Relaxed structures: Ti2GeN

In Ti2GeN, one Ti atom in 16 was replaced by Nb or W. All runs used one cell of 32 atoms, in which the atoms and the lattice relaxed.

Ti2GeN (P63/mmc), relaxed in r2SCAN+SOC:
{"group": "P6_3/mmc", "cell": {"a": 3.026, "c": 12.855}, "sites": [["Ge", "2d", "1/3", "2/3", 0.75], ["N", "2a", 0, 0, 0], ["Ti", "4f", "1/3", "2/3", 0.0895]]}

Nb substituting for Ti in Ti2GeN (P63/mmc), 1 in 16, relaxed in r2SCAN:
{"group": "P3m1", "cell": {"a": 6.075, "c": 12.845}, "sites": [["Ge", "1a", 0, 0, 0.2498], ["Ge", "1c", "2/3", "1/3", 0.7508], ["Ge", "3d", 0.0014, 0.5007, 0.2499], ["Ge", "3d", 0.1707, 0.3413, 0.7514], ["N", "1b", "1/3", "2/3", 0.0003], ["N", "1b", "1/3", "2/3", 0.4989], ["N", "3d", 0.3326, 0.1663, 0.0006], ["N", "3d", 0.3411, 0.1705, 0.4972], ["Nb", "1a", 0, 0, 0.5948], ["Ti", "1a", 0, 0, 0.9102], ["Ti", "1c", "2/3", "1/3", 0.09], ["Ti", "1c", "2/3", "1/3", 0.4085], ["Ti", "3d", 0.0005, 0.5003, 0.5884], ["Ti", "3d", 0.1661, 0.3322, 0.4101], ["Ti", "3d", 0.1667, 0.3333, 0.0897], ["Ti", "3d", 0.5005, 0.001, 0.9115]]}

Nb substituting for Ti in Ti2GeN (P63/mmc), 1 in 16, relaxed in PBEsol:
{"group": "P3m1", "cell": {"a": 6.018, "c": 12.837}, "sites": [["Ge", "1a", 0, 0, 0.2499], ["Ge", "1c", "2/3", "1/3", 0.7507], ["Ge", "3d", 0.0012, 0.5006, 0.2499], ["Ge", "3d", 0.1701, 0.3401, 0.7514], ["N", "1b", "1/3", "2/3", 0.0004], ["N", "1b", "1/3", "2/3", 0.4991], ["N", "3d", 0.3328, 0.1664, 0.0005], ["N", "3d", 0.3405, 0.1702, 0.4974], ["Nb", "1a", 0, 0, 0.5932], ["Ti", "1a", 0, 0, 0.9112], ["Ti", "1c", "2/3", "1/3", 0.0893], ["Ti", "1c", "2/3", "1/3", 0.4095], ["Ti", "3d", 0.0005, 0.5002, 0.5878], ["Ti", "3d", 0.1664, 0.3327, 0.4108], ["Ti", "3d", 0.1667, 0.3334, 0.0892], ["Ti", "3d", 0.5004, 0.0007, 0.912]]}

Nb substituting for Ti in Ti2GeN (P63/mmc), 1 in 16, relaxed in r2SCAN+SOC:
{"group": "P3m1", "cell": {"a": 6.077, "c": 12.841}, "sites": [["Ge", "1a", 0, 0, 0.2498], ["Ge", "1c", "2/3", "1/3", 0.7508], ["Ge", "3d", 0.0014, 0.5007, 0.2499], ["Ge", "3d", 0.1707, 0.3414, 0.7515], ["N", "1b", "1/3", "2/3", 0.0004], ["N", "1b", "1/3", "2/3", 0.4989], ["N", "3d", 0.3325, 0.1663, 0.0006], ["N", "3d", 0.341, 0.1705, 0.4972], ["Nb", "1a", 0, 0, 0.5947], ["Ti", "1a", 0, 0, 0.9102], ["Ti", "1c", "2/3", "1/3", 0.0899], ["Ti", "1c", "2/3", "1/3", 0.4086], ["Ti", "3d", 0.0005, 0.5003, 0.5884], ["Ti", "3d", 0.1661, 0.3323, 0.4101], ["Ti", "3d", 0.1666, 0.3333, 0.0897], ["Ti", "3d", 0.5005, 0.001, 0.9115]]}

W substituting for Ti in Ti2GeN (P63/mmc), 1 in 16, relaxed in r2SCAN:
{"group": "P3m1", "cell": {"a": 6.081, "c": 12.755}, "sites": [["Ge", "1a", 0, 0, 0.2502], ["Ge", "1c", "2/3", "1/3", 0.7499], ["Ge", "3d", 0.0022, 0.5011, 0.2506], ["Ge", "3d", 0.1648, 0.3297, 0.7494], ["N", "1b", "1/3", "2/3", 0.4996], ["N", "1b", "1/3", "2/3", 0.9994], ["N", "3d", 0.3341, 0.167, 0.9998], ["N", "3d", 0.3416, 0.1708, 0.4993], ["Ti", "1a", 0, 0, 0.9128], ["Ti", "1c", "2/3", "1/3", 0.0896], ["Ti", "1c", "2/3", "1/3", 0.4096], ["Ti", "3d", 0.0013, 0.5006, 0.5896], ["Ti", "3d", 0.1657, 0.3313, 0.412], ["Ti", "3d", 0.1671, 0.3342, 0.0893], ["Ti", "3d", 0.5005, 0.0009, 0.9088], ["W", "1a", 0, 0, 0.5921]]}

W substituting for Ti in Ti2GeN (P63/mmc), 1 in 16, relaxed in PBEsol:
{"group": "P3m1", "cell": {"a": 6.023, "c": 12.747}, "sites": [["Ge", "1a", 0, 0, 0.2502], ["Ge", "1c", "2/3", "1/3", 0.7499], ["Ge", "3d", 0.0015, 0.5008, 0.2505], ["Ge", "3d", 0.1654, 0.3307, 0.7496], ["N", "1b", "1/3", "2/3", 0.4996], ["N", "1b", "1/3", "2/3", 0.9997], ["N", "3d", 0.3341, 0.167, 0], ["N", "3d", 0.3403, 0.1701, 0.4991], ["Ti", "1a", 0, 0, 0.9131], ["Ti", "1c", "2/3", "1/3", 0.0892], ["Ti", "1c", "2/3", "1/3", 0.4104], ["Ti", "3d", 0.0011, 0.5006, 0.5888], ["Ti", "3d", 0.1661, 0.3322, 0.412], ["Ti", "3d", 0.167, 0.3341, 0.0891], ["Ti", "3d", 0.5003, 0.0006, 0.9098], ["W", "1a", 0, 0, 0.591]]}

W substituting for Ti in Ti2GeN (P63/mmc), 1 in 16, relaxed in r2SCAN+SOC:
{"group": "P3m1", "cell": {"a": 6.082, "c": 12.749}, "sites": [["Ge", "1a", 0, 0, 0.2502], ["Ge", "1c", "2/3", "1/3", 0.7499], ["Ge", "3d", 0.0024, 0.5012, 0.2506], ["Ge", "3d", 0.1648, 0.3296, 0.7494], ["N", "1b", "1/3", "2/3", 0.4996], ["N", "1b", "1/3", "2/3", 0.9995], ["N", "3d", 0.3342, 0.1671, 0.9998], ["N", "3d", 0.3416, 0.1708, 0.4992], ["Ti", "1a", 0, 0, 0.9129], ["Ti", "1c", "2/3", "1/3", 0.0897], ["Ti", "1c", "2/3", "1/3", 0.4096], ["Ti", "3d", 0.0013, 0.5006, 0.5896], ["Ti", "3d", 0.1657, 0.3314, 0.4119], ["Ti", "3d", 0.1671, 0.3342, 0.0893], ["Ti", "3d", 0.5004, 0.0008, 0.909], ["W", "1a", 0, 0, 0.5919]]}
